Relaxed structures: FeCoPtAu5

In FeCoPtAu5, every Co atom was replaced by Mn or Pd. Each began in the structure of FeCoPtAu5, and the atoms and the lattice relaxed within its symmetry.

FeCoPtAu5 (Pmm2), spin-polarized, relaxed in r2SCAN:
{"group": "Pmm2", "cell": {"a": 3.939, "b": 3.94, "c": 8.252}, "sites": [["Au", "1b", 0, 0.5, 0.257], ["Au", "1b", 0, 0.5, 0.7477], ["Au", "1c", 0.5, 0, 0.7433], ["Au", "1d", 0.5, 0.5, 0.009], ["Au", "1d", 0.5, 0.5, 0.4908], ["Co", "1c", 0.5, 0, 0.2495], ["Fe", "1a", 0, 0, 0.4896], ["Pt", "1a", 0, 0, 0.013]]}

FeCoPtAu5 (Pmm2), spin-polarized, relaxed in HSE06:
{"group": "Pmm2", "cell": {"a": 4.044, "b": 4.057, "c": 7.993}, "sites": [["Au", "1b", 0, 0.5, 0.2559], ["Au", "1c", 0.5, 0, 0.2495], ["Au", "1c", 0.5, 0, 0.7437], ["Au", "1d", 0.5, 0.5, 0.508], ["Au", "1d", 0.5, 0.5, 0.9945], ["Co", "1b", 0, 0.5, 0.7591], ["Fe", "1a", 0, 0, 0.5032], ["Pt", "1a", 0, 0, 0.9861]]}

FeCoPtAu5 (Pmm2), spin-polarized, relaxed in HISS:
{"group": "Pmm2", "cell": {"a": 4.019, "b": 4.071, "c": 8.05}, "sites": [["Au", "1b", 0, 0.5, 0.2545], ["Au", "1c", 0.5, 0, 0.2488], ["Au", "1c", 0.5, 0, 0.7436], ["Au", "1d", 0.5, 0.5, 0.5078], ["Au", "1d", 0.5, 0.5, 0.995], ["Co", "1b", 0, 0.5, 0.7628], ["Fe", "1a", 0, 0, 0.5011], ["Pt", "1a", 0, 0, 0.9864]]}

FeMnPtAu5 (Pmm2), spin-polarized, relaxed in r2SCAN:
{"group": "Pmm2", "cell": {"a": 3.725, "b": 4.175, "c": 8.462}, "sites": [["Au", "1b", 0, 0.5, 0.2594], ["Au", "1c", 0.5, 0, 0.249], ["Au", "1c", 0.5, 0, 0.7359], ["Au", "1d", 0.5, 0.5, 0.5153], ["Au", "1d", 0.5, 0.5, 0.9974], ["Fe", "1a", 0, 0, 0.4927], ["Mn", "1b", 0, 0.5, 0.7652], ["Pt", "1a", 0, 0, 0.9852]]}

FeMnPtAu5 (Pmm2), spin-polarized, relaxed in HISS:
{"group": "Pmm2", "cell": {"a": 3.847, "b": 4.165, "c": 8.392}, "sites": [["Au", "1b", 0, 0.5, 0.255], ["Au", "1c", 0.5, 0, 0.2461], ["Au", "1c", 0.5, 0, 0.7416], ["Au", "1d", 0.5, 0.5, 0.5098], ["Au", "1d", 0.5, 0.5, 0.9999], ["Fe", "1a", 0, 0, 0.4887], ["Mn", "1b", 0, 0.5, 0.7694], ["Pt", "1a", 0, 0, 0.9895]]}

FePdPtAu5 (Pmm2), spin-polarized, not the ground state, relaxed in r2SCAN:
{"group": "Pmm2", "cell": {"a": 3.938, "b": 4.055, "c": 8.2}, "sites": [["Au", "1b", 0, 0.5, 0.2536], ["Au", "1c", 0.5, 0, 0.2555], ["Au", "1c", 0.5, 0, 0.7449], ["Au", "1d", 0.5, 0.5, 0.5031], ["Au", "1d", 0.5, 0.5, 0.9939], ["Fe", "1a", 0, 0, 0.5079], ["Pd", "1b", 0, 0.5, 0.7432], ["Pt", "1a", 0, 0, 0.9979]]}

FePdPtAu5 (Pmm2), spin-polarized, not the ground state, relaxed in HSE06:
{"group": "Pmm2", "cell": {"a": 4.03, "b": 4.04, "c": 8.12}, "sites": [["Au", "1b", 0, 0.5, 0.2528], ["Au", "1c", 0.5, 0, 0.2515], ["Au", "1c", 0.5, 0, 0.7481], ["Au", "1d", 0.5, 0.5, 0.503], ["Au", "1d", 0.5, 0.5, 0.9945], ["Fe", "1a", 0, 0, 0.5088], ["Pd", "1b", 0, 0.5, 0.7434], ["Pt", "1a", 0, 0, 0.9979]]}

FePdPtAu5 (Pmm2), spin-polarized, not the ground state, relaxed in HISS:
{"group": "Pmm2", "cell": {"a": 4.035, "b": 4.043, "c": 8.103}, "sites": [["Au", "1b", 0, 0.5, 0.2523], ["Au", "1c", 0.5, 0, 0.2508], ["Au", "1c", 0.5, 0, 0.7488], ["Au", "1d", 0.5, 0.5, 0.5029], ["Au", "1d", 0.5, 0.5, 0.9946], ["Fe", "1a", 0, 0, 0.5088], ["Pd", "1b", 0, 0.5, 0.7436], ["Pt", "1a", 0, 0, 0.9981]]}
